Relaxed structures: C12H4N2S2

In C12H4N2S2, every S atom was replaced by O, Se or Te. Each began in the structure of C12H4N2S2, and the atoms and the lattice relaxed within its symmetry.

C12H4N2S2 (P-1), relaxed in r2SCAN+D3(BJ) (our DFT code):
{"group": "P-1", "cell": {"a": 3.788, "b": 7.758, "c": 16.863, "alpha": 98.63, "beta": 94.77, "gamma": 95.36}, "sites": [["C", "2i", 0.0137, 0.8098, 0.1458], ["C", "2i", 0.0468, 0.1243, 0.7741], ["C", "2i", 0.0704, 0.7775, 0.2855], ["C", "2i", 0.1898, 0.9689, 0.7544], ["C", "2i", 0.2043, 0.9171, 0.5933], ["C", "2i", 0.2437, 0.8845, 0.6737], ["C", "2i", 0.2903, 0.7783, 0.5406], ["C", "2i", 0.3001, 0.8518, 0.8097], ["C", "2i", 0.3279, 0.8449, 0.8933], ["C", "2i", 0.3645, 0.7215, 0.6799], ["C", "2i", 0.4022, 0.7022, 0.7641], ["C", "2i", 0.4513, 0.6919, 0.9093], ["H", "2i", 0.1205, 0.0353, 0.5746], ["H", "2i", 0.2604, 0.9445, 0.9399], ["H", "2i", 0.2861, 0.7631, 0.4758], ["H", "2i", 0.4991, 0.3491, 0.033], ["N", "2i", 0.0719, 0.7547, 0.0811], ["N", "2i", 0.1753, 0.6973, 0.3333], ["S", "2i", 0.4181, 0.6097, 0.5886], ["S", "2i", 0.4684, 0.4425, 0.1767]]}

C12H4N2S2 (P-1), relaxed in rVV10 (our DFT code):
{"group": "P-1", "cell": {"a": 3.796, "b": 7.732, "c": 16.823, "alpha": 98.42, "beta": 95.05, "gamma": 95.42}, "sites": [["C", "2i", 0.0154, 0.8078, 0.1448], ["C", "2i", 0.043, 0.1261, 0.7744], ["C", "2i", 0.0767, 0.7747, 0.2856], ["C", "2i", 0.1869, 0.9695, 0.7547], ["C", "2i", 0.1978, 0.9176, 0.5924], ["C", "2i", 0.2392, 0.8845, 0.6735], ["C", "2i", 0.2824, 0.7782, 0.5392], ["C", "2i", 0.2996, 0.8515, 0.8106], ["C", "2i", 0.3303, 0.8449, 0.895], ["C", "2i", 0.3613, 0.7204, 0.68], ["C", "2i", 0.4016, 0.701, 0.7648], ["C", "2i", 0.4561, 0.6912, 0.9115], ["H", "2i", 0.1138, 0.0372, 0.5737], ["H", "2i", 0.2628, 0.9454, 0.9417], ["H", "2i", 0.2774, 0.763, 0.4739], ["H", "2i", 0.4915, 0.3498, 0.0301], ["N", "2i", 0.0721, 0.7523, 0.0793], ["N", "2i", 0.1848, 0.6933, 0.3338], ["S", "2i", 0.4128, 0.6069, 0.5877], ["S", "2i", 0.4642, 0.4451, 0.1752]]}

C12H4N2S2 (P-1), relaxed in HSE06+D3 (VASP):
{"group": "P-1", "cell": {"a": 3.935, "b": 7.896, "c": 16.87, "alpha": 98.43, "beta": 94.82, "gamma": 94.6}, "sites": [["C", "2i", 0.0035, 0.8116, 0.1465], ["C", "2i", 0.0553, 0.1219, 0.7735], ["C", "2i", 0.0574, 0.781, 0.2864], ["C", "2i", 0.1936, 0.9695, 0.7546], ["C", "2i", 0.2148, 0.9178, 0.5937], ["C", "2i", 0.25, 0.8861, 0.6742], ["C", "2i", 0.301, 0.8541, 0.8102], ["C", "2i", 0.3049, 0.782, 0.5421], ["C", "2i", 0.3256, 0.8467, 0.8938], ["C", "2i", 0.3705, 0.7274, 0.681], ["C", "2i", 0.4046, 0.7082, 0.7654], ["C", "2i", 0.4485, 0.697, 0.9097], ["H", "2i", 0.1304, 0.0331, 0.5743], ["H", "2i", 0.2559, 0.9437, 0.9401], ["H", "2i", 0.3028, 0.767, 0.4774], ["H", "2i", 0.4955, 0.6563, 0.9676], ["N", "2i", 0.0593, 0.7555, 0.0822], ["N", "2i", 0.1581, 0.7019, 0.3344], ["S", "2i", 0.4308, 0.6188, 0.5909], ["S", "2i", 0.4686, 0.4328, 0.1755]]}

C12H4N2O2 (P-1), relaxed in rVV10 (our DFT code):
{"group": "P-1", "cell": {"a": 3.687, "b": 7.317, "c": 16.284, "alpha": 98.68, "beta": 93.04, "gamma": 95.64}, "sites": [["C", "2i", 0.0053, 0.7635, 0.2886], ["C", "2i", 0.0302, 0.2031, 0.8583], ["C", "2i", 0.0968, 0.1327, 0.7747], ["C", "2i", 0.2358, 0.9654, 0.7536], ["C", "2i", 0.2664, 0.894, 0.5828], ["C", "2i", 0.2945, 0.8769, 0.6692], ["C", "2i", 0.3478, 0.8364, 0.8089], ["C", "2i", 0.376, 0.7335, 0.5414], ["C", "2i", 0.3908, 0.8053, 0.8933], ["C", "2i", 0.4238, 0.7061, 0.6735], ["C", "2i", 0.4604, 0.6823, 0.7602], ["C", "2i", 0.4719, 0.3629, 0.1102], ["H", "2i", 0.182, 0.0092, 0.5546], ["H", "2i", 0.3267, 0.8909, 0.9498], ["H", "2i", 0.3852, 0.4438, 0.0638], ["H", "2i", 0.3938, 0.6789, 0.4763], ["N", "2i", 0.0318, 0.7398, 0.0736], ["N", "2i", 0.0914, 0.6838, 0.3421], ["O", "2i", 0.4297, 0.4416, 0.1928], ["O", "2i", 0.4746, 0.6158, 0.5975]]}

C12H4N2O2 (P-1), relaxed in HSE06+D3 (VASP):
{"group": "P-1", "cell": {"a": 3.814, "b": 7.45, "c": 16.343, "alpha": 98.49, "beta": 93.02, "gamma": 94.58}, "sites": [["C", "2i", 0.0068, 0.2293, 0.7104], ["C", "2i", 0.0406, 0.1952, 0.8558], ["C", "2i", 0.1049, 0.1257, 0.7729], ["C", "2i", 0.2389, 0.9626, 0.7522], ["C", "2i", 0.2748, 0.8915, 0.5828], ["C", "2i", 0.2997, 0.8759, 0.6685], ["C", "2i", 0.346, 0.8353, 0.8072], ["C", "2i", 0.3847, 0.7344, 0.5431], ["C", "2i", 0.3877, 0.8033, 0.8908], ["C", "2i", 0.4256, 0.7098, 0.6733], ["C", "2i", 0.4572, 0.6855, 0.7594], ["C", "2i", 0.4784, 0.3612, 0.1134], ["H", "2i", 0.1912, 0.003, 0.5539], ["H", "2i", 0.3243, 0.886, 0.9468], ["H", "2i", 0.396, 0.4415, 0.0676], ["H", "2i", 0.4062, 0.6812, 0.4788], ["N", "2i", 0.0184, 0.7483, 0.0771], ["N", "2i", 0.0766, 0.6901, 0.3415], ["O", "2i", 0.4362, 0.4351, 0.1946], ["O", "2i", 0.4785, 0.6218, 0.599]]}

C12H4N2Se2 (P-1), relaxed in rVV10 (our DFT code):
{"group": "P-1", "cell": {"a": 3.89, "b": 7.868, "c": 16.91, "alpha": 82.14, "beta": 84.06, "gamma": 84.46}, "sites": [["C", "2i", 0.1243, 0.8341, 0.853], ["C", "2i", 0.2045, 0.7895, 0.7145], ["C", "2i", 0.2575, 0.7966, 0.4593], ["C", "2i", 0.2667, 0.8917, 0.774], ["C", "2i", 0.3221, 0.7191, 0.3148], ["C", "2i", 0.369, 0.6955, 0.2311], ["C", "2i", 0.3918, 0.9224, 0.4036], ["C", "2i", 0.4286, 0.1651, 0.8974], ["C", "2i", 0.4322, 0.8796, 0.3236], ["C", "2i", 0.4327, 0.0423, 0.7561], ["C", "2i", 0.4737, 0.6888, 0.0784], ["C", "2i", 0.4865, 0.1601, 0.813], ["H", "2i", 0.1981, 0.7966, 0.5235], ["H", "2i", 0.3155, 0.0649, 0.9402], ["H", "2i", 0.4553, 0.044, 0.4198], ["H", "2i", 0.4884, 0.6566, 0.0179], ["N", "2i", 0.0024, 0.2159, 0.0835], ["N", "2i", 0.1408, 0.704, 0.6675], ["Se", "2i", 0.1662, 0.6012, 0.4126], ["Se", "2i", 0.2884, 0.5355, 0.1654]]}

C12H4N2Se2 (P-1), relaxed in HSE06+D3 (VASP):
{"group": "P-1", "cell": {"a": 4.029, "b": 8.038, "c": 17.027, "alpha": 96.78, "beta": 96.69, "gamma": 94.71}, "sites": [["C", "2i", 0.0123, 0.8358, 0.1487], ["C", "2i", 0.0489, 0.1043, 0.773], ["C", "2i", 0.0659, 0.7964, 0.2864], ["C", "2i", 0.1903, 0.9576, 0.7557], ["C", "2i", 0.2138, 0.9212, 0.5976], ["C", "2i", 0.2488, 0.8805, 0.6768], ["C", "2i", 0.2981, 0.8428, 0.8122], ["C", "2i", 0.3007, 0.7989, 0.5436], ["C", "2i", 0.321, 0.838, 0.8957], ["C", "2i", 0.3686, 0.7259, 0.6856], ["C", "2i", 0.401, 0.7032, 0.769], ["C", "2i", 0.4431, 0.6962, 0.9187], ["H", "2i", 0.13, 0.0377, 0.5807], ["H", "2i", 0.249, 0.9349, 0.9382], ["H", "2i", 0.298, 0.7981, 0.4801], ["H", "2i", 0.4856, 0.6643, 0.9785], ["N", "2i", 0.0712, 0.7838, 0.0861], ["N", "2i", 0.1688, 0.714, 0.3332], ["Se", "2i", 0.4394, 0.614, 0.5903], ["Se", "2i", 0.457, 0.4498, 0.1666]]}

C12H4N2Te2 (P-1), relaxed in rVV10 (our DFT code):
{"group": "P-1", "cell": {"a": 4.061, "b": 8.123, "c": 16.875, "alpha": 84.7, "beta": 87.05, "gamma": 84.58}, "sites": [["C", "2i", 0.1193, 0.8612, 0.8516], ["C", "2i", 0.2104, 0.8004, 0.7161], ["C", "2i", 0.2444, 0.8348, 0.4528], ["C", "2i", 0.2678, 0.9068, 0.7755], ["C", "2i", 0.3178, 0.7285, 0.3049], ["C", "2i", 0.3706, 0.6982, 0.2223], ["C", "2i", 0.3803, 0.94, 0.3944], ["C", "2i", 0.4221, 0.1703, 0.9031], ["C", "2i", 0.4246, 0.8839, 0.3164], ["C", "2i", 0.4359, 0.0488, 0.7607], ["C", "2i", 0.4848, 0.1663, 0.8191], ["C", "2i", 0.4919, 0.6934, 0.0636], ["H", "2i", 0.1877, 0.8584, 0.5145], ["H", "2i", 0.3104, 0.072, 0.9404], ["H", "2i", 0.4441, 0.0618, 0.4073], ["H", "2i", 0.4819, 0.3257, 0.9992], ["N", "2i", 0.0123, 0.1801, 0.0876], ["N", "2i", 0.1509, 0.7095, 0.6699], ["Te", "2i", 0.1357, 0.6136, 0.4093], ["Te", "2i", 0.2836, 0.523, 0.1478]]}

C12H4N2Se2 (P-1), held on the lattice of C12H4N2S2, relaxed in r2SCAN+D3(BJ) (our DFT code):
{"group": "P-1", "cell": {"a": 3.787, "b": 7.755, "c": 16.853, "alpha": 98.48, "beta": 94.54, "gamma": 95.39}, "sites": [["C", "2i", 0.001, 0.7875, 0.1459], ["C", "2i", 0.0609, 0.1465, 0.7741], ["C", "2i", 0.0631, 0.7567, 0.2852], ["C", "2i", 0.2114, 0.9927, 0.7554], ["C", "2i", 0.222, 0.9402, 0.5948], ["C", "2i", 0.2666, 0.9063, 0.6752], ["C", "2i", 0.3002, 0.8063, 0.5391], ["C", "2i", 0.3245, 0.8793, 0.8123], ["C", "2i", 0.3488, 0.8812, 0.8969], ["C", "2i", 0.3889, 0.745, 0.6837], ["C", "2i", 0.4275, 0.7293, 0.7678], ["C", "2i", 0.472, 0.7347, 0.92], ["H", "2i", 0.1384, 0.0604, 0.5781], ["H", "2i", 0.2752, 0.986, 0.94], ["H", "2i", 0.2918, 0.7986, 0.4746], ["H", "2i", 0.489, 0.2967, 0.0201], ["N", "2i", 0.0589, 0.7309, 0.0814], ["N", "2i", 0.1758, 0.6762, 0.3322], ["Se", "2i", 0.4291, 0.4251, 0.1673], ["Se", "2i", 0.4434, 0.6172, 0.5862]]}

C12H4N2Se2 (P-1), held on the lattice of C12H4N2S2, relaxed in rVV10 (our DFT code):
{"group": "P-1", "cell": {"a": 3.795, "b": 7.737, "c": 16.818, "alpha": 98.42, "beta": 95.01, "gamma": 95.38}, "sites": [["C", "2i", 0.0014, 0.7849, 0.1452], ["C", "2i", 0.0599, 0.1491, 0.7744], ["C", "2i", 0.0658, 0.7531, 0.2855], ["C", "2i", 0.212, 0.9943, 0.7558], ["C", "2i", 0.2224, 0.9421, 0.5941], ["C", "2i", 0.2677, 0.9073, 0.6751], ["C", "2i", 0.2992, 0.8077, 0.5377], ["C", "2i", 0.3257, 0.8801, 0.8132], ["C", "2i", 0.3489, 0.8822, 0.8985], ["C", "2i", 0.3911, 0.7451, 0.684], ["C", "2i", 0.4298, 0.7293, 0.7687], ["C", "2i", 0.4728, 0.7354, 0.9227], ["H", "2i", 0.1394, 0.0639, 0.5775], ["H", "2i", 0.2729, 0.9879, 0.9415], ["H", "2i", 0.291, 0.8005, 0.4727], ["H", "2i", 0.4897, 0.2964, 0.0168], ["N", "2i", 0.0595, 0.7275, 0.0801], ["N", "2i", 0.1813, 0.6716, 0.333], ["Se", "2i", 0.4235, 0.4275, 0.1653], ["Se", "2i", 0.4449, 0.6147, 0.5853]]}

C12H4N2Se2 (P-1), held on the lattice of C12H4N2S2, relaxed in HSE06+D3 (VASP):
{"group": "P-1", "cell": {"a": 3.935, "b": 7.9, "c": 16.878, "alpha": 98.53, "beta": 94.78, "gamma": 94.63}, "sites": [["C", "2i", 0.0019, 0.2092, 0.8533], ["C", "2i", 0.0559, 0.7626, 0.2861], ["C", "2i", 0.0616, 0.1417, 0.7736], ["C", "2i", 0.2058, 0.9905, 0.7557], ["C", "2i", 0.2266, 0.9397, 0.5954], ["C", "2i", 0.2652, 0.9055, 0.6757], ["C", "2i", 0.313, 0.8098, 0.5406], ["C", "2i", 0.3148, 0.8784, 0.8125], ["C", "2i", 0.332, 0.8788, 0.8969], ["C", "2i", 0.3882, 0.7489, 0.6843], ["C", "2i", 0.4212, 0.7328, 0.7686], ["C", "2i", 0.4536, 0.7354, 0.9198], ["H", "2i", 0.1401, 0.0567, 0.5784], ["H", "2i", 0.2541, 0.9803, 0.9399], ["H", "2i", 0.3072, 0.8029, 0.4762], ["H", "2i", 0.4873, 0.7039, 0.9797], ["N", "2i", 0.0535, 0.7325, 0.0826], ["N", "2i", 0.1623, 0.683, 0.3332], ["Se", "2i", 0.4397, 0.4189, 0.1667], ["Se", "2i", 0.4569, 0.6261, 0.5877]]}
